Relaxed structures: Sc6Zn5Si

Films of Sc6Zn5Si with (010) faces were cut to different thicknesses. Each has the bulk's composition, and bare surfaces. Indices refer to the conventional cell of the ordered crystal (Cmmm). The in-plane lattice was held at the bulk's, and all atoms relaxed.

The (010) surface of Sc6Zn5Si (Cmmm), 7.0 Å film, relaxed in r2SCAN:
12
Lattice="6.6153 0 0 0 4.6884 0 0 0 17.9083" pbc="T T F"
Zn 3.308 2.344 6.512
Sc 1.674 0 6.649
Sc 4.941 0 6.649
Zn 0 2.344 6.714
Zn 0 0 8.954
Si 3.308 0 8.954
Sc 1.694 2.344 8.954
Sc 4.921 2.344 8.954
Zn 0 2.344 11.195
Sc 1.674 0 11.259
Sc 4.941 0 11.259
Zn 3.308 2.344 11.397

The (010) surface of Sc6Zn5Si (Cmmm), 7.0 Å film, relaxed in PBEsol:
12
Lattice="6.5509 0 0 0 4.6494 0 0 0 17.9083" pbc="T T F"
Zn 3.275 2.325 6.55
Sc 1.657 0 6.683
Sc 4.894 0 6.683
Zn 0 2.325 6.729
Zn 0 0 8.954
Si 3.275 0 8.954
Sc 1.676 2.325 8.954
Sc 4.875 2.325 8.954
Sc 1.657 0 11.226
Sc 4.894 0 11.226
Zn 0 2.325 11.179
Zn 3.275 2.325 11.358

The (010) surface of Sc6Zn5Si (Cmmm), 14.0 Å film, relaxed in r2SCAN:
24
Lattice="6.6153 0 0 0 4.6884 0 0 0 24.9025" pbc="T T F"
Zn 3.308 2.344 6.472
Sc 1.684 0 6.588
Sc 4.931 0 6.588
Zn 0 2.344 6.698
Zn 0 0 8.89
Si 3.308 0 8.903
Sc 1.692 2.344 8.951
Sc 4.923 2.344 8.951
Sc 1.655 0 11.225
Sc 4.96 0 11.225
Zn 0 2.344 11.274
Zn 3.308 2.344 11.424
Zn 3.308 0 13.478
Zn 0 0 13.628
Sc 1.655 2.344 13.677
Sc 4.96 2.344 13.677
Sc 1.692 0 15.951
Sc 4.923 0 15.951
Zn 0 2.344 16.012
Si 3.308 2.344 16
Zn 0 0 18.205
Sc 1.684 2.344 18.315
Sc 4.931 2.344 18.315
Zn 3.308 0 18.43

The (010) surface of Sc6Zn5Si (Cmmm), 14.0 Å film, relaxed in PBEsol:
24
Lattice="6.5509 0 0 0 4.6494 0 0 0 24.9025" pbc="T T F"
Sc 1.664 0 6.643
Sc 4.887 0 6.643
Zn 3.275 2.325 6.567
Zn 0 2.325 6.752
Zn 0 0 8.921
Si 3.275 0 8.928
Sc 1.672 2.325 8.99
Sc 4.878 2.325 8.99
Sc 1.643 0 11.229
Sc 4.908 0 11.229
Zn 0 2.325 11.299
Zn 3.275 2.325 11.431
Zn 3.275 0 13.472
Zn 0 0 13.604
Sc 1.643 2.325 13.674
Sc 4.908 2.325 13.674
Sc 1.672 0 15.912
Sc 4.878 0 15.912
Zn 0 2.325 15.982
Si 3.275 2.325 15.975
Zn 0 0 18.15
Zn 3.275 0 18.335
Sc 1.664 2.325 18.259
Sc 4.887 2.325 18.259

The (010) surface of Sc6Zn5Si (Cmmm), 21.0 Å film, relaxed in r2SCAN:
36
Lattice="6.6153 0 0 0 4.6884 0 0 0 31.8967" pbc="T T F"
Zn 3.308 2.344 6.434
Sc 1.684 0 6.554
Sc 4.932 0 6.554
Zn 0 2.344 6.665
Zn 0 0 8.856
Si 3.308 0 8.871
Sc 1.694 2.344 8.916
Sc 4.922 2.344 8.916
Sc 1.656 0 11.198
Sc 4.96 0 11.198
Zn 0 2.344 11.246
Zn 3.308 2.344 11.386
Zn 3.308 0 13.458
Zn 0 0 13.599
Sc 1.653 2.344 13.628
Sc 4.962 2.344 13.628
Sc 1.685 0 15.948
Sc 4.93 0 15.948
Zn 0 2.344 15.948
Si 3.308 2.344 15.948
Zn 0 0 18.298
Sc 1.653 2.344 18.268
Sc 4.962 2.344 18.268
Zn 3.308 0 18.439
Zn 3.308 2.344 20.511
Sc 1.656 0 20.699
Sc 4.96 0 20.699
Zn 0 2.344 20.651
Zn 0 0 23.041
Si 3.308 0 23.026
Sc 1.694 2.344 22.981
Sc 4.922 2.344 22.981
Zn 0 2.344 25.232
Sc 1.684 0 25.343
Sc 4.932 0 25.343
Zn 3.308 2.344 25.462

The (010) surface of Sc6Zn5Si (Cmmm), 21.0 Å film, relaxed in PBEsol:
36
Lattice="6.5509 0 0 0 4.6494 0 0 0 31.8967" pbc="T T F"
Sc 1.663 0 6.645
Sc 4.888 0 6.645
Zn 3.275 2.325 6.562
Zn 0 2.325 6.75
Zn 0 0 8.924
Si 3.275 0 8.933
Sc 1.674 2.325 8.986
Sc 4.877 2.325 8.986
Sc 1.643 0 11.237
Sc 4.908 0 11.237
Zn 0 2.325 11.296
Zn 3.275 2.325 11.421
Zn 3.275 0 13.492
Zn 0 0 13.616
Sc 1.64 2.325 13.654
Sc 4.911 2.325 13.654
Sc 1.67 0 15.948
Sc 4.881 0 15.948
Zn 0 2.325 15.948
Si 3.275 2.325 15.948
Sc 1.64 2.325 18.243
Sc 4.911 2.325 18.243
Zn 0 0 18.281
Zn 3.275 0 18.405
Zn 3.275 2.325 20.475
Zn 0 2.325 20.601
Sc 1.643 0 20.659
Sc 4.908 0 20.659
Sc 1.674 2.325 22.91
Sc 4.877 2.325 22.91
Zn 0 0 22.972
Si 3.275 0 22.964
Zn 0 2.325 25.146
Sc 1.663 0 25.251
Sc 4.888 0 25.251
Zn 3.275 2.325 25.334
